Relaxed structures from a DFT study of interstitial Ta in Si3N4 (P31c)

They can include metastable forms and reference structures, such as a clean host or a free molecule. Learned potentials proposed many of the starting structures, and made any amorphous part.

A periodic cell (N96Si72Ta, charge -3), relaxed in r2SCAN:
169
Lattice="0 13.4278 0 11.6288 6.7139 0 -3.8763 6.7139 -11.2395" pbc="T T T"
Si -0.227 19.616 -11.232
N -2.723 8.86 -10.951
N 1.352 11.36 -11.032
N 5.318 13.4 -11.025
N -2.503 13.45 -11.035
N 1.226 15.604 -11.035
N -2.619 18.044 -11.024
N 4.999 18.008 -10.987
N 1.426 20.128 -11.016
N 5.093 22.3 -11.039
Si -2.796 10.716 -10.664
Ta -0.576 10.182 -10.577
N 6.63 19.971 -9.78
N 2.798 9.394 -9.711
Si -1.53 12.533 -9.705
N 2.882 13.128 -9.704
N 6.505 15.96 -9.748
N -1.127 16.092 -9.714
N 2.182 17.838 -9.715
N -1.023 19.83 -9.697
N 6.065 24.531 -9.7
Si 1.309 12.308 -9.554
Si 6.123 12.835 -9.59
N 7.745 13.384 -9.563
N 0.059 13.47 -9.608
Si 0.324 15.134 -9.608
Si -2.546 19.009 -9.579
Si 5.182 19.051 -9.603
Si 2.239 19.572 -9.578
N 3.858 20.166 -9.589
Si 4.218 21.859 -9.598
Si 8.03 15.094 -9.542
N 8.434 17.999 -9.072
N 0.157 8.875 -8.926
N 3.876 15.677 -8.73
N 7.771 22.369 -8.745
Si 1.592 9.62 -8.454
Si -1.838 10.361 -8.479
Si 7.621 20.634 -8.495
Si -0.194 7.308 -8.443
Si 3.668 13.986 -8.431
Si -2.281 16.278 -8.431
Si 5.451 16.329 -8.434
Si 2.528 16.712 -8.436
Si 6.431 23.396 -8.432
N -2.328 13.552 -8.301
N -2.691 8.783 -8.154
N 5.311 13.451 -8.203
N 1.252 15.568 -8.21
N -2.654 17.984 -8.203
N 5.092 18.02 -8.221
N 1.426 20.088 -8.167
N 5.139 22.263 -8.207
N 1.379 11.317 -8.126
N -0.995 7.04 -6.893
N 2.211 9.016 -6.904
N -1.182 10.81 -6.86
N 6.605 10.803 -6.899
N 2.873 13.758 -6.889
N 6.064 15.749 -6.895
N -1.653 15.754 -6.885
N 2.733 17.529 -6.904
N 6.768 20.427 -6.941
Si 2.266 7.288 -6.793
Si 0.31 11.694 -6.817
Si 8.08 11.717 -6.785
N 0.037 13.415 -6.781
Si -1.591 14.003 -6.846
Si 6.142 14.012 -6.784
Si 1.326 14.55 -6.801
Si 9.093 14.55 -6.771
Si 4.209 18.445 -6.791
N 3.905 20.144 -6.785
Si 5.239 21.251 -6.805
N 7.766 13.412 -6.745
N 3.884 11.196 -5.928
N 0.012 17.916 -5.937
N 7.772 17.899 -5.871
Si -0.192 6.178 -5.631
Si 2.524 10.155 -5.64
Si 5.454 10.538 -5.631
Si 3.664 12.885 -5.62
Si -1.332 16.876 -5.621
Si 6.416 16.871 -5.615
Si 9.348 17.246 -5.586
Si 1.582 17.257 -5.637
Si 7.568 19.6 -5.647
N 1.447 6.701 -5.397
N 5.111 8.847 -5.414
N 1.236 11.298 -5.393
N 9.009 11.312 -5.391
N 5.309 13.413 -5.399
N 1.211 15.57 -5.414
N 8.984 15.555 -5.37
N 5.141 18.034 -5.406
N 9.206 20.132 -5.43
N -1.144 2.637 -4.08
N -1.013 6.416 -4.1
N 2.733 9.342 -4.095
N 6.07 11.127 -4.101
N 2.856 13.124 -4.085
N 6.598 16.035 -4.09
N 2.203 17.83 -4.127
N 9.951 17.846 -4.059
N 6.748 19.889 -4.124
Si 2.269 6.129 -3.975
N 3.901 6.713 -3.983
Si 4.203 8.415 -3.991
Si 1.321 12.306 -3.99
Si 9.084 12.318 -3.977
Si 6.127 12.862 -3.973
N 0.011 13.435 -3.98
N 7.762 13.435 -3.956
Si 0.329 15.135 -3.981
Si 8.072 15.139 -3.97
Si 5.239 19.034 -3.984
Si 10.01 19.58 -3.998
N 3.912 15.667 -3.207
N 0.01 8.974 -3.136
N 7.758 8.977 -3.144
Si -0.203 7.282 -2.831
Si 7.542 7.287 -2.825
Si 1.59 9.615 -2.813
Si 9.328 9.621 -2.818
Si 6.404 10.003 -2.826
Si 3.659 14.01 -2.818
Si 5.458 16.362 -2.815
Si 2.555 16.707 -2.842
Si 10.291 16.72 -2.8
N 1.438 6.768 -2.617
N 5.134 8.846 -2.609
N 1.23 11.309 -2.591
N 8.959 11.31 -2.587
N 5.298 13.451 -2.583
N 1.268 15.542 -2.613
N 8.992 15.581 -2.588
N 5.224 18.058 -2.59
N 9.184 20.18 -2.609
N 2.864 4.082 -1.437
N 6.745 7.056 -1.283
N 2.198 9.045 -1.284
N 9.891 9.023 -1.285
N 6.574 10.839 -1.306
N 2.862 13.81 -1.256
N 10.586 13.774 -1.325
N 6.052 15.761 -1.267
N 10.504 17.535 -1.271
Si 4.189 5.066 -1.183
N 3.887 6.767 -1.185
Si 10.003 7.295 -1.173
Si 5.199 7.865 -1.169
Si 8.044 11.75 -1.17
Si 0.339 11.758 -1.169
N 0.013 13.457 -1.171
N 7.75 13.455 -1.165
Si 6.117 14.025 -1.161
Si 9.071 14.576 -1.18
Si 2.233 7.29 -1.147
Si 1.309 14.637 -1.136
N 11.42 11.243 -0.415
N 7.802 17.935 -0.365
N 3.875 11.221 -0.341
Si 7.54 6.183 0
Si 2.535 10.168 -0.006
Si 10.159 10.151 -0.001
Si 5.444 10.568 -0.012
Si 11.376 12.941 -0.02
Si 6.48 16.895 -0.006
Si 9.351 17.267 -0.005

A periodic cell (N48Si36Ta, charge -3), relaxed in r2SCAN:
85
Lattice="3.8763 -6.7139 5.6197 -7.7525 0 5.6197 -3.8763 -6.7139 -5.6197" pbc="T T T"
N -3.811 -6.734 -3.962
N -2.691 -8.861 -2.626
N -6.281 -6.679 -2.626
N -2.782 -4.452 -2.421
N -8.696 -6.589 -1.358
N -1.852 -11.106 -1.292
N -4.988 -9.363 -1.272
N -1.048 -6.362 -1.307
N -1.165 -2.603 -1.277
Si -3.497 -8.435 -1.151
Si -5.491 -6.154 -1.184
N -5.631 -4.413 -1.196
N -3.863 -6.721 -1.145
Si -2.578 -5.551 -1.148
Si -7.938 -7.491 -0.099
Si -1.138 -10.098 0.026
Si -6.11 -9.684 0.004
Si -0.214 -7.234 -0.029
Si -5.231 -3.262 0.022
Si -2.292 -2.891 -0.007
N -2.566 -8.85 0.209
N -6.331 -6.8 0.191
N -2.653 -4.577 0.28
Ta -8.437 -5.167 0.515
N -5.56 -9.062 1.536
N -8.633 -7.349 1.527
N -1.041 -6.982 1.514
N -1.696 -2.293 1.531
Si 0.566 -11.731 1.569
Si -10.286 -7.871 1.592
Si -2.535 -7.869 1.613
Si -5.512 -7.325 1.65
N -5.027 -4.082 1.557
Si -1.565 -0.545 1.621
N -1.142 -10.8 1.664
N -3.879 -6.731 1.655
Si -3.559 -5.028 1.671
N -0.031 -4.465 2.416
N -3.866 -11.187 2.547
N -7.732 -4.367 2.581
Si -8.031 -6.148 2.749
Si -4.067 -12.886 2.79
Si -2.283 -10.523 2.838
Si -0.226 -6.143 2.779
Si -6.154 -3.764 2.839
Si 1.54 -3.827 2.802
Si -9.201 -3.426 2.771
Si -1.347 -3.424 2.796
Si -5.235 -10.177 2.86
N -6.477 -11.357 3.038
N -2.649 -8.825 3.046
N -6.343 -6.653 2.994
N 1.407 -6.647 3.018
N -6.486 -2.085 3.03
N -2.632 -4.587 3.053
N -5.052 -9.237 4.303
N -1.009 -6.403 4.325
N -5.548 -4.407 4.328
Si -3.58 -8.392 4.436
Si -5.519 -6.136 4.429
Si 2.261 -6.097 4.435
Si -7.451 -1.681 4.423
N -3.873 -6.689 4.455
Si -2.544 -5.598 4.46
Si -6.442 -12.235 4.644
N -3.809 -2.415 5.208
N -0.001 -8.953 5.317
N -7.691 -8.856 5.294
N -7.438 -11.114 5.553
Si -0.19 -7.256 5.604
Si -5.222 -3.322 5.618
Si -6.126 -9.815 5.68
N -2.644 -8.818 5.841
N 1.446 -6.734 5.824
N -6.343 -6.624 5.84
N -6.493 -2.155 5.787
N -2.606 -4.636 5.872
N -1.009 -7.005 7.115
N -5.623 -8.928 7.193
Si -5.533 -7.241 7.246
N -3.881 -6.703 7.247
N -5.024 -4.099 7.159
Si -2.554 -7.803 7.26
Si -3.536 -5.018 7.301
N -3.883 -6.724 10.036

A periodic cell (N48Si36Ta, charge -5), relaxed in r2SCAN:
85
Lattice="3.8763 -6.7139 5.6197 -7.7525 0 5.6197 -3.8763 -6.7139 -5.6197" pbc="T T T"
N -3.948 -6.776 -3.983
Si -3.221 -5.246 -4.047
N -3.362 -8.925 -2.661
N -6.346 -6.721 -2.576
N -2.716 -4.514 -2.536
N -5.567 -4.396 -1.285
N -1.225 -2.596 -1.319
N -1.74 -11.126 -1.241
N -8.781 -6.452 -1.229
N -1.037 -6.316 -1.207
Si -5.533 -6.13 -1.163
Si -2.574 -5.559 -1.168
N -5.134 -9.349 -1.135
Si -3.697 -8.4 -1.091
N -3.901 -6.679 -1.116
Si -1.316 -10.02 0.007
Si -0.207 -7.222 -0.033
Si -5.205 -3.314 0.012
Si -2.32 -2.884 -0.002
Si -6.251 -9.663 0.092
N -2.61 -8.816 0.193
N -6.348 -6.664 0.228
N -2.685 -4.556 0.222
Si -8.093 -7.2 0.332
N -9.402 -6.27 1.425
N -1.081 -10.8 1.524
N -0.972 -7.057 1.537
N -1.788 -2.313 1.529
N -5.535 -8.994 1.595
Si -2.536 -7.825 1.619
N -3.835 -6.702 1.641
N -5 -4.084 1.561
Si -1.645 -0.587 1.639
Si -10.193 -7.941 1.686
Si -5.561 -7.207 1.681
Si -3.505 -4.994 1.685
Ta -7.948 -8.924 2.154
N -3.833 -11.22 2.518
N -7.78 -4.553 2.541
N 0.106 -4.503 2.462
Si -8.042 -6.44 2.732
Si -2.222 -10.552 2.763
Si -5.17 -10.176 2.817
Si -0.152 -6.15 2.784
Si 1.713 -3.607 2.796
Si -9.106 -3.496 2.809
Si -1.095 -3.294 2.829
Si -4.104 -12.921 2.871
Si -6.198 -3.992 2.867
N -6.443 -11.368 2.979
N -2.648 -8.857 3.005
N 1.453 -6.763 3.034
N -6.091 -6.357 3.043
N -2.506 -4.58 3.014
N -6.568 -2.231 3.014
N -5.001 -9.321 4.337
N -0.967 -6.433 4.317
Si -6.419 -12.336 4.433
Si -3.521 -8.404 4.436
Si 2.243 -6.12 4.444
Si -2.467 -5.574 4.411
N -5.533 -4.329 4.443
Si -7.481 -1.724 4.406
N -3.78 -6.701 4.501
Si -5.399 -6.034 4.526
N -7.765 -8.904 5.187
N -0.018 -8.961 5.279
N -3.901 -2.273 5.397
Si -6.204 -9.562 5.575
Si -0.211 -7.284 5.617
N -6.663 -11.193 5.67
N -2.608 -8.873 5.819
N -6.28 -6.789 5.818
N 1.407 -6.746 5.826
Si -5.322 -3.225 5.79
N -6.68 -2.157 5.801
N -2.535 -4.665 5.855
N -5.579 -9.063 7.128
N -5.048 -4.46 7.067
N -1.004 -7.077 7.171
Si -3.507 -5.113 7.207
Si -2.524 -7.94 7.278
Si -5.469 -7.325 7.263
N -3.812 -6.825 7.272
N -3.883 -6.715 10.032

A periodic cell (N48Si36Ta, charge -5), relaxed in r2SCAN:
85
Lattice="3.8763 -6.7139 5.6197 -7.7525 0 5.6197 -3.8763 -6.7139 -5.6197" pbc="T T T"
N -3.699 -6.79 -3.961
N -6.267 -6.65 -2.655
N -2.873 -8.967 -2.595
N -2.714 -4.493 -2.532
N -8.726 -6.575 -1.413
N -1.794 -11.117 -1.286
N -1.034 -6.379 -1.329
N -1.155 -2.58 -1.304
N -5.055 -9.339 -1.246
N -3.875 -6.688 -1.174
Si -5.51 -6.138 -1.189
Si -2.551 -5.552 -1.208
N -5.711 -4.386 -1.174
Si -3.562 -8.418 -1.129
Si -6.198 -9.608 0.016
Si -0.234 -7.269 -0.05
Si -5.233 -3.228 0.008
Si -2.268 -2.865 -0.021
Si -1.13 -10.154 0.092
Si -8.094 -7.384 0.109
N -2.585 -8.782 0.18
N -6.299 -6.821 0.177
N -2.636 -4.559 0.225
Ta -8.242 -5.074 0.49
N -5.566 -9.039 1.541
N -1.031 -7.012 1.524
Si -10.49 -5.268 1.459
N -4.987 -4.032 1.54
N -1.676 -2.274 1.524
N -1.387 -10.731 1.631
Si -2.546 -7.869 1.61
Si -5.5 -7.298 1.635
N -3.864 -6.695 1.649
Si -3.537 -5 1.637
Si -1.491 -0.5 1.615
Si -10.249 -8.026 1.659
N -8.555 -7.948 1.834
N -0.049 -4.5 2.44
N -7.671 -4.204 2.439
N -3.959 -11.174 2.622
Si -8.113 -6.416 2.598
Si -9.143 -3.407 2.726
Si -4.061 -12.884 2.779
Si -2.388 -10.484 2.843
Si -0.229 -6.168 2.787
Si 1.522 -3.878 2.826
Si -6.134 -3.722 2.82
Si -1.323 -3.395 2.81
Si -5.3 -10.137 2.886
N -6.346 -6.655 2.974
N 1.421 -6.639 3.022
N -2.625 -4.567 3.035
N -6.556 -11.298 3.062
N -2.719 -8.78 3.07
N -6.402 -2.022 3.062
N -5.095 -9.204 4.335
N -1.022 -6.388 4.333
N -5.546 -4.39 4.308
Si -5.561 -6.114 4.402
Si 2.306 -6.098 4.438
Si -7.423 -1.673 4.425
Si -3.622 -8.355 4.462
N -3.9 -6.653 4.465
Si -2.565 -5.564 4.458
Si -6.359 -12.233 4.636
N -3.878 -2.326 5.219
N -7.712 -8.902 5.297
N 0.012 -8.936 5.286
Si -0.168 -7.24 5.59
Si -5.223 -3.319 5.616
N -7.396 -11.173 5.702
Si -6.148 -9.823 5.715
N -2.636 -8.774 5.844
N 1.481 -6.741 5.811
N -6.368 -6.623 5.822
N -6.533 -2.209 5.798
N -2.652 -4.59 5.867
N -0.996 -6.976 7.082
N -5.086 -4.162 7.14
N -5.657 -8.899 7.183
Si -5.542 -7.225 7.226
Si -2.535 -7.774 7.271
N -3.88 -6.692 7.253
Si -3.57 -4.999 7.305
N -3.842 -6.714 10.05

A periodic cell (N96Si72Ta, charge -5), relaxed in r2SCAN:
169
Lattice="0 13.4278 0 11.6288 6.7139 0 -3.8763 6.7139 -11.2395" pbc="T T T"
Si -2.344 10.531 -11.211
Si 3.633 12.863 -11.217
Si -1.38 16.866 -11.223
Si 6.376 16.859 -11.228
Si 1.536 17.238 -11.215
Si 2.485 23.581 -11.214
N -2.691 8.842 -11.007
N 1.213 11.331 -10.996
N -2.483 13.409 -11.026
N 5.275 13.394 -11
N 1.191 15.55 -10.997
N -2.658 18.015 -11.002
N 5.092 18.015 -11.018
N 1.418 20.093 -11.048
N 5.089 22.269 -11.004
N -1.033 19.831 -9.761
N 2.712 9.342 -9.672
N -1.711 11.103 -9.696
N 2.831 13.12 -9.685
N -1.173 16.032 -9.702
N 6.571 16.035 -9.704
N 2.16 17.824 -9.693
N 6.709 19.835 -9.714
N 6.047 24.526 -9.703
Si 1.301 12.302 -9.567
Si -1.661 12.832 -9.6
Si 6.113 12.831 -9.58
N -0.024 13.417 -9.571
N 7.739 13.417 -9.599
Si 0.296 15.116 -9.575
Si 8.062 15.125 -9.55
Si -2.563 19.021 -9.587
Si 5.181 19.015 -9.604
Si 2.248 19.564 -9.622
N 3.874 20.142 -9.612
Si 4.186 21.843 -9.597
N 3.847 15.656 -8.798
N 7.733 22.363 -8.751
N -0.008 8.956 -8.739
Si -0.223 7.244 -8.469
Si 1.553 9.597 -8.402
Si -1.387 9.974 -8.382
Si 3.666 13.979 -8.42
Si -2.323 16.297 -8.43
Si 5.419 16.314 -8.422
Si 2.523 16.697 -8.418
Si 7.511 20.675 -8.42
Si 6.387 23.405 -8.424
N 1.453 20.202 -8.266
N -2.628 8.803 -8.199
N 1.236 11.296 -8.179
N -2.473 13.438 -8.218
N 5.292 13.424 -8.201
N 1.239 15.53 -8.197
N -2.682 17.976 -8.23
N 5.047 18.002 -8.24
N 5.104 22.252 -8.2
N -0.994 6.844 -7.039
N 6.582 10.789 -6.898
N -1.175 10.87 -6.92
N 2.866 13.743 -6.882
N -1.69 15.697 -6.929
N 5.943 15.727 -6.927
N 2.734 17.5 -6.888
N 6.721 20.458 -6.886
Si 2.228 7.244 -6.792
N 2.136 9.015 -6.842
Si 0.285 11.721 -6.773
Si 8.069 11.72 -6.795
N 0.004 13.429 -6.77
N 7.774 13.388 -6.814
Si -1.648 13.974 -6.782
Si 6.175 14.03 -6.784
Si 1.321 14.543 -6.763
Si 4.232 18.422 -6.759
N 3.872 20.139 -6.808
Si 5.188 21.252 -6.775
Si 9.136 14.589 -6.601
N 0.003 17.79 -6.034
N 3.883 11.2 -5.926
N 7.809 17.923 -5.946
Si 2.535 10.171 -5.594
Si 5.461 10.55 -5.596
Si 3.705 12.898 -5.605
N 8.097 15.642 -5.556
Si -1.348 16.799 -5.634
Si 1.569 17.236 -5.619
Si 7.531 19.538 -5.61
Si -0.355 6.012 -5.497
Si 6.62 16.674 -5.533
Si 9.36 16.99 -5.515
N 1.434 6.606 -5.428
N 5.076 8.855 -5.394
N 8.974 11.195 -5.438
N 1.243 11.32 -5.38
N 5.354 13.389 -5.399
N 1.227 15.536 -5.369
N 5.182 18.057 -5.436
N 9.145 20.195 -5.383
Ta -0.521 8.329 -5.104
N 2.739 9.365 -4.061
N 6.071 11.13 -4.07
N 2.864 13.138 -4.095
Si 8.855 14.85 -4.149
N -1.213 15.956 -4.096
N 2.18 17.81 -4.081
N 6.716 19.813 -4.063
Si 2.241 6.125 -3.975
N 3.879 6.709 -3.971
Si 4.189 8.4 -3.967
Si 1.324 12.327 -3.955
Si 6.243 12.912 -3.97
N -0.004 13.429 -3.959
Si 0.293 15.121 -3.962
N 6.358 16.088 -3.998
N 9.858 17.926 -4.04
Si 5.192 18.963 -4
Si 9.964 19.596 -3.98
Si 9.138 12.095 -3.947
N 7.915 13.316 -3.929
N -0.794 5.438 -3.762
N 7.704 8.898 -3.101
N 0.06 9.173 -3.13
Si -0.365 6.989 -3.017
N 3.788 15.669 -3.006
Si 10.223 16.704 -2.875
Si 7.498 7.223 -2.791
Si 9.285 9.522 -2.79
Si 1.592 9.681 -2.776
Si 6.406 9.999 -2.794
Si 3.667 13.984 -2.804
Si 5.376 16.355 -2.778
Si 2.469 16.713 -2.773
N 1.405 6.747 -2.615
N 5.107 8.835 -2.575
N 8.789 11.148 -2.553
N 5.308 13.446 -2.599
N 1.179 15.561 -2.558
N 9.16 20.196 -2.565
N 1.327 11.392 -2.52
N 8.905 15.622 -2.515
N 4.991 18.048 -2.547
N 2.182 9.044 -1.259
N 2.832 13.721 -1.284
N 10.575 13.715 -1.314
N 10.454 17.55 -1.275
N 2.658 4.122 -1.243
N 6.692 7.004 -1.248
Si 2.183 7.306 -1.199
Si 5.161 7.835 -1.158
N 9.925 9.003 -1.249
N 6.539 10.794 -1.238
Si 0.299 11.725 -1.163
Si 8.012 11.715 -1.152
Si 6.12 14.034 -1.186
Si 1.3 14.549 -1.154
Si 9.062 14.569 -1.198
N 5.963 15.753 -1.204
Si 4.133 5.04 -1.141
N 3.828 6.742 -1.131
Si 9.985 7.276 -1.141
N -0.013 13.428 -1.143
N 7.736 13.426 -1.145
N -0.033 4.472 -0.289
N 3.851 11.172 -0.305
N 7.726 17.893 -0.279
Si 3.648 12.865 -0.027
Si 11.374 12.889 -0.034
Si 9.32 17.241 -0.019

A periodic cell (N48Si36Ta, charge -4, atomic moments summing to 0.6 μB), relaxed in r2SCAN:
85
Lattice="3.8763 -6.7139 5.6197 -7.7525 0 5.6197 -3.8763 -6.7139 -5.6197" pbc="T T T"
N -3.906 -6.743 -4.006
N -2.707 -8.821 -2.701
N -6.29 -6.702 -2.678
N -2.62 -4.621 -2.676
N -1.834 -11.086 -1.349
N -5.042 -9.311 -1.315
N -0.957 -6.32 -1.263
N -5.531 -4.427 -1.265
N -1.134 -2.609 -1.337
Si -3.498 -8.439 -1.234
N -3.822 -6.725 -1.22
Si -5.491 -6.217 -1.213
Si -2.529 -5.596 -1.232
N -9.835 -7.13 -0.402
Si -2.27 -2.877 -0.091
Si -1.153 -10.114 -0.043
Si -6.248 -9.507 -0.047
Si -0.171 -7.27 -0.044
Si -8.1 -7.077 -0.015
Si -5.185 -3.262 -0.015
N -2.55 -8.856 0.147
N -2.691 -4.563 0.147
N -6.174 -6.889 0.177
Si -10.257 -7.805 1.379
N -5.56 -9.056 1.5
Si -2.514 -7.859 1.544
N -1.021 -7 1.466
N -5.007 -4.081 1.51
N -1.749 -2.311 1.474
N -1.28 -10.788 1.616
Si -5.444 -7.335 1.62
N -3.816 -6.723 1.626
Si -3.539 -5.019 1.592
Si -1.633 -0.583 1.556
Si 0.151 -11.75 1.666
N -8.638 -7.211 1.712
N -7.734 -4.488 2.379
N -0.05 -4.467 2.429
N -3.913 -11.143 2.629
Si -0.264 -6.139 2.75
Si 1.519 -3.774 2.725
Si -5.346 -10.151 2.813
Si -7.916 -6.201 2.809
Si -6.17 -3.81 2.785
Si -9.091 -3.421 2.779
Si -1.349 -3.395 2.763
Si -2.344 -10.469 2.864
N 1.332 -6.705 2.946
Si -4.102 -12.894 2.963
N -6.643 -11.256 2.969
N -2.592 -8.777 3.005
N -6.251 -6.657 2.988
N -2.625 -4.573 2.977
N -6.52 -2.134 2.99
N -5.071 -9.12 4.21
N -1.035 -6.374 4.318
Si 2.159 -6.099 4.346
N -5.532 -4.406 4.281
Si -3.546 -8.362 4.377
N -3.829 -6.665 4.426
Si -5.466 -6.125 4.422
Si -2.55 -5.528 4.423
Si -6.419 -12.275 4.53
Si -7.243 -1.509 4.507
Ta -4.071 -11.315 4.966
N -7.673 -8.92 5.258
N 0.001 -8.922 5.269
N -3.951 -2.181 5.274
Si -6.097 -9.827 5.575
Si -0.234 -7.228 5.614
Si -5.285 -3.283 5.6
N -7.263 -11.215 5.713
N -2.648 -8.856 5.802
N -6.301 -6.697 5.803
N 1.387 -6.698 5.784
N -2.694 -4.521 5.788
N -6.75 -2.491 5.929
N -5.586 -9.036 7.124
N -5.083 -4.154 7.093
Si -2.562 -7.824 7.245
Si -5.521 -7.31 7.223
N -1.031 -6.995 7.157
N -3.883 -6.726 7.167
Si -3.601 -5.007 7.21
N -4.053 -6.653 9.837

A periodic cell (N96Si72Ta, charge -4, atomic moments summing to 0.6 μB), relaxed in r2SCAN:
169
Lattice="0 13.4278 0 11.6288 6.7139 0 -3.8763 6.7139 -11.2395" pbc="T T T"
Si 3.647 12.888 -11.188
Si 6.395 16.863 -11.226
Si -0.216 19.605 -11.208
Si 2.519 23.601 -11.222
N -2.642 18.059 -11.052
N -2.684 8.854 -11.04
N 1.25 11.338 -11.018
N -2.458 13.392 -11.05
N 5.3 13.399 -11.033
N 1.16 15.565 -11.047
N 5.106 18.016 -11.018
N 1.431 20.126 -11.005
N 5.082 22.281 -11.024
N -1.248 16.029 -9.763
N 6.692 19.872 -9.761
N 2.714 9.337 -9.708
N -1.685 11.111 -9.716
N 2.86 13.15 -9.653
N -0.021 13.434 -9.67
N 6.611 16.059 -9.693
N 2.184 17.825 -9.742
N -1.017 19.835 -9.681
N 6.072 24.55 -9.722
Si 1.315 12.336 -9.569
Si -1.644 12.849 -9.598
Si 6.153 12.854 -9.627
N 7.777 13.444 -9.627
Si 0.247 15.145 -9.61
Si 8.089 15.138 -9.594
Si -2.557 19.022 -9.609
Si 5.195 19.032 -9.616
Si 2.247 19.547 -9.585
N 3.874 20.143 -9.583
Si 4.184 21.852 -9.592
N 7.699 22.393 -8.796
N 0.016 8.969 -8.739
N 3.892 15.726 -8.639
Si 7.478 20.716 -8.466
Si -0.205 7.285 -8.414
Si 1.583 9.632 -8.403
Si -1.318 10.031 -8.384
Si -2.354 16.315 -8.448
Si 5.491 16.357 -8.403
Si 2.428 16.703 -8.421
Si 6.392 23.447 -8.418
N -2.554 13.434 -8.266
N 5.369 13.445 -8.261
Si 3.674 13.973 -8.262
N 1.104 15.627 -8.255
N -2.602 8.832 -8.216
N 1.23 11.306 -8.21
N -2.69 18.002 -8.244
N 5.196 18.054 -8.211
N 1.432 20.169 -8.216
N 5.113 22.281 -8.215
N -0.175 13.482 -6.998
N 2.695 17.72 -7.02
N -0.996 7.034 -6.887
N 2.245 9.007 -6.923
N 6.602 10.809 -6.88
N -1.14 10.857 -6.899
N -1.836 15.741 -6.921
N 6.122 15.702 -6.884
N 6.705 20.465 -6.908
Si 2.267 7.288 -6.788
Si 8.122 11.689 -6.756
N 7.813 13.399 -6.805
Si 6.148 13.914 -6.786
Si -1.718 14.013 -6.843
Si 9.095 14.541 -6.793
Si 4.215 18.469 -6.842
N 3.913 20.169 -6.777
Si 5.193 21.314 -6.773
Si 0.513 11.915 -6.685
Si 1.324 14.575 -6.68
Ta 3.706 15.526 -6.282
N 1.786 13.009 -5.974
N 0.08 17.907 -5.971
N 3.82 11.237 -5.929
N 7.75 17.906 -5.942
Si 1.648 17.007 -5.654
Si 9.361 17.26 -5.658
Si -0.181 6.121 -5.64
Si 2.494 10.133 -5.601
Si 5.39 10.625 -5.609
Si 3.524 13.051 -5.592
Si -1.144 16.715 -5.617
Si 6.448 16.849 -5.609
Si 7.516 19.595 -5.633
N 0.487 15.617 -5.48
N 1.437 6.723 -5.399
N 5.091 8.886 -5.391
N 9.094 11.272 -5.413
N 5.459 13.244 -5.396
N 8.959 15.565 -5.414
N 5.09 17.953 -5.41
N 9.127 20.134 -5.402
N 1.023 10.916 -5.26
Si 1.367 12.328 -4.204
N -0.99 6.376 -4.093
N 2.736 9.284 -4.078
N 6.619 16.035 -4.071
N 2.163 17.8 -4.086
N 9.867 17.812 -4.08
N 6.695 19.811 -4.091
N -1.287 2.619 -3.962
Si 2.231 6.096 -4.002
N 3.873 6.681 -3.99
Si 4.189 8.394 -3.989
N 6.059 11.084 -4.042
Si 9.118 12.255 -4.003
Si 6.185 12.811 -3.951
Si 8.098 15.103 -3.982
Si 5.169 18.982 -3.987
Si 9.964 19.538 -3.993
N 2.985 12.913 -3.861
N -0.06 13.372 -3.94
N 7.822 13.402 -3.935
Si 0.135 15.079 -3.917
N 3.884 15.623 -3.174
N -0.013 8.938 -3.112
N 7.694 8.922 -3.056
Si 1.554 9.648 -2.864
Si 7.5 7.231 -2.791
Si -0.211 7.255 -2.831
Si 6.357 9.963 -2.789
Si 3.698 13.909 -2.757
Si 5.453 16.288 -2.81
Si 2.51 16.666 -2.847
Si 10.284 16.707 -2.821
Si 9.236 9.609 -2.744
N 1.421 6.714 -2.603
N 5.098 8.793 -2.583
N 1.182 11.311 -2.638
N 8.926 11.296 -2.568
N 5.375 13.476 -2.565
N 1.236 15.502 -2.631
N 9.002 15.542 -2.585
N 5.08 17.976 -2.595
N 9.14 20.141 -2.588
N 2.721 4.044 -1.287
N 6.697 6.99 -1.251
N 2.165 9.033 -1.311
N 6.567 10.807 -1.267
N 10.6 13.722 -1.297
N 6.056 15.755 -1.257
N 10.46 17.531 -1.285
Si 4.179 4.992 -1.17
N 3.856 6.689 -1.195
Si 2.234 7.3 -1.195
Si 9.984 7.282 -1.179
Si 5.165 7.813 -1.162
N 9.888 9.018 -1.232
Si 0.324 11.738 -1.233
Si 8.04 11.73 -1.159
N -0.009 13.441 -1.172
N 2.886 13.797 -1.209
Si 1.321 14.545 -1.183
Si 9.082 14.551 -1.169
N 7.764 13.435 -1.123
Si 6.143 14.022 -1.136
N -0.007 4.472 -0.313
N 3.85 11.202 -0.309
N 7.751 17.913 -0.289
Si 1.575 3.818 0.001
Si 2.484 10.159 -0.035
Si 5.414 10.534 -0.004
Si 11.408 12.879 -0.023
Si 9.329 17.257 -0.004
